Cd3V2O7 (Cmc21)

The starting structure is that of Ca3Fe2O7 (Cmc21), with Fe replaced by V, and Ca replaced by Cd.

Method
VASP relaxed the atoms and the lattice in PBE+U, with PBE PAW potentials (O, V_pv, Cd), a 520 eV cutoff, Gaussian smearing of 0.05 eV, U = 3.25 eV on V d and 4×4×4 k-points along the computed cell's own vectors. r2SCAN was run once at that geometry, with no U, from the same starting spins. The spins are collinear and spin–orbit coupling is left out, so no moment has an orbital part. An atom's moment is the part within a sphere round it, so the atoms' moments needn't add up to the cell's. In a test, such moments on V to Ni lay typically 0.2 to 0.4 μB from measured ordered moments. In a test, a search of spin orders like the one below ended with antiparallel spins for three in four known antiferromagnets, and with parallel ones for seven in eight ferromagnets.

Computing times, on virtual CPUs of a shared server
Method | k-points | Work | Runs | Total CPU time
PBE+U (VASP) | 4×4×4 | 1 cell of 24 atoms, relaxed | 6 | 13 h
r2SCAN (VASP) | 4×4×4 | 1 cell of 24 atoms, fixed geometry | 1 | 2 h
A total includes any relaxation, mostly from another method's geometry, and further runs for band edges, spin states, other properties or references, whose cells and meshes can differ.

The PBE+U formation energy is against the pure elements, each relaxed by the same method but with no U on V. It includes the fitted corrections of Wang et al. (2021) that the Materials Project uses: −0.687 eV for each O and −1.700 eV for each V. In a test on known compounds, such values lay typically 0.05 eV per atom from measured enthalpies, and over 0.18 in one case of ten. It doesn't show whether the crystal is stable against other compounds.

Structure
The crystal is orthorhombic, Cmc21 (No. 36), with a = 19.435 Å, b = 5.413 Å, c = 5.430 Å. These and the sites are of the conventional cell, and the computed one has 24 atoms.

Element | Site | Position | Spin moment in PBE+U (μB) | Spin moment in r2SCAN (μB)
O | 8b | 0.1963, 0.1657, 0.2891 | −0.01 | 0.00
O | 8b | 0.3824, 0.0547, 0.4536 | −0.03 | −0.04
O | 8b | 0.0799, 0.0519, 0.5386 | −0.03 | −0.05
O | 4a | 0, 0.3424, 0.2144 | −0.02 | −0.04
V | 8b | 0.0990, 0.2501, 0.2486 | 1.03 | 1.05
Cd | 4a | 0, 0.2422, 0.7843 | 0.01 | 0.00
Cd | 8b | 0.3067, 0.2541, 0.2108 | 0.00 | 0.00

Results
Net spin moment of the 24-atom cell: PBE+U gives 4.00 μB, r2SCAN gives 4.00 μB
Formation energy: PBE+U gives −1.897 eV/atom
Volume: PBE+U gives 11.90 Å³ per atom

In PBE+U the state given has parallel spins, and a gap at the computed k-points. Its spins started with sizes of 3 μB on V. The crystal was first relaxed from a start with parallel spins, and two other patterns of signs were then tried at that geometry. The first state is the one given. The nearest other had antiparallel spins that cancel, and lay within 1 meV per atom of V of it, above or below. So small a difference leaves the true order open. The relaxation kept the symmetry of the atoms and their starting spins. Any distortions of under 0.02 Å were then averaged out.